Relaxed structures: YCo2In

Films of YCo2In with (001) faces were cut to different thicknesses. Each has the bulk's composition, and bare surfaces. The in-plane lattice was held at the bulk's, and all atoms relaxed.

YCo2In (Pmma), spin-polarized, relaxed in PBEsol:
{"group": "Pmma", "cell": {"a": 4.956, "b": 3.941, "c": 7.053}, "sites": [["Co", "2b", 0, 0.5, 0], ["Co", "2e", 0.25, 0, 0.0886], ["In", "2f", 0.25, 0.5, 0.3487], ["Y", "2e", 0.25, 0, 0.7193]]}

The (001) surface of YCo2In (Pmma), 7.1 Å film, spin-polarized, relaxed in PBEsol:
8
Lattice="4.9558 0 0 0 3.941 0 0 0 17.9177" pbc="T T F"
In 3.717 1.971 6.53
Y 1.239 0 6.92
Co 3.717 0 8.456
Co 0 1.971 8.959
Co 2.478 1.971 8.959
Co 1.239 0 9.462
Y 3.717 0 10.997
In 1.239 1.971 11.388

The (001) surface of YCo2In (Pmma), 7.1 Å film, spin-polarized, relaxed in r2SCAN (doubtful):
8
Lattice="4.9721 0 0 0 4.0165 0 0 0 17.9177" pbc="T T F"
In 3.729 2.008 6.467
Y 1.243 0 6.793
Co 3.729 0 8.456
Co 0 2.008 8.959
Co 2.486 2.008 8.959
Co 1.243 0 9.462
Y 3.729 0 11.124
In 1.243 2.008 11.45

The (001) surface of YCo2In (Pmma), 14.1 Å film, spin-polarized, relaxed in PBEsol:
16
Lattice="4.9558 0 0 0 3.941 0 0 0 24.9699" pbc="T T F"
In 3.717 1.971 6.533
Y 1.239 0 6.95
Co 3.717 0 8.397
Co 0.034 1.971 8.927
Co 2.444 1.971 8.927
Co 1.239 0 9.566
Y 3.717 0 10.946
In 1.239 1.971 11.412
In 3.717 1.971 13.558
Y 1.239 0 14.024
Co 3.717 0 15.404
Co 2.511 1.971 16.043
Co 4.922 1.971 16.043
Co 1.239 0 16.573
Y 3.717 0 18.02
In 1.239 1.971 18.437

The (001) surface of YCo2In (Pmma), 14.1 Å film, spin-polarized, relaxed in r2SCAN (doubtful):
16
Lattice="4.9721 0 0 0 4.0165 0 0 0 24.9699" pbc="T T F"
In 3.729 2.008 6.347
Y 1.243 0 6.656
Co 3.729 0 8.323
Co 0.01 2.008 8.847
Co 2.476 2.008 8.847
Co 1.243 0 9.4
Y 3.729 0 10.983
In 1.243 2.008 11.359
In 3.729 2.008 13.611
Y 1.243 0 13.987
Co 3.729 0 15.57
Co 2.496 2.008 16.123
Co 4.962 2.008 16.123
Co 1.243 0 16.647
Y 3.729 0 18.314
In 1.243 2.008 18.622

The (001) surface of YCo2In (Pmma), 21.2 Å film, spin-polarized, relaxed in PBEsol:
24
Lattice="4.9558 0 0 0 3.941 0 0 0 32.0222" pbc="T T F"
In 3.717 1.971 6.545
Y 1.239 0 6.961
Co 3.717 0 8.403
Co 0.032 1.971 8.936
Co 2.445 1.971 8.936
Co 1.239 0 9.566
Y 3.717 0 10.951
In 1.239 1.971 11.414
In 3.717 1.971 13.551
Y 1.239 0 14.038
Co 3.717 0 15.375
Co 0 1.971 16.011
Co 2.478 1.971 16.011
Co 1.239 0 16.647
Y 3.717 0 17.985
In 1.239 1.971 18.471
In 3.717 1.971 20.608
Y 1.239 0 21.072
Co 3.717 0 22.456
Co 2.51 1.971 23.086
Co 4.923 1.971 23.086
Co 1.239 0 23.619
Y 3.717 0 25.062
In 1.239 1.971 25.477

The (001) surface of YCo2In (Pmma), 21.2 Å film, spin-polarized, relaxed in r2SCAN (doubtful):
24
Lattice="4.9721 0 0 0 4.0165 0 0 0 32.0222" pbc="T T F"
In 3.729 2.008 6.249
Y 1.243 0 6.556
Co 3.729 0 8.216
Co 0.011 2.008 8.745
Co 2.475 2.008 8.745
Co 1.243 0 9.299
Y 3.729 0 10.87
In 1.243 2.008 11.265
In 3.729 2.008 13.476
Y 1.243 0 13.882
Co 3.729 0 15.418
Co 0 2.008 16.011
Co 2.486 2.008 16.011
Co 1.243 0 16.604
Y 3.729 0 18.14
In 1.243 2.008 18.546
In 3.729 2.008 20.757
Y 1.243 0 21.152
Co 3.729 0 22.723
Co 2.497 2.008 23.277
Co 4.961 2.008 23.277
Co 1.243 0 23.806
Y 3.729 0 25.466
In 1.243 2.008 25.773
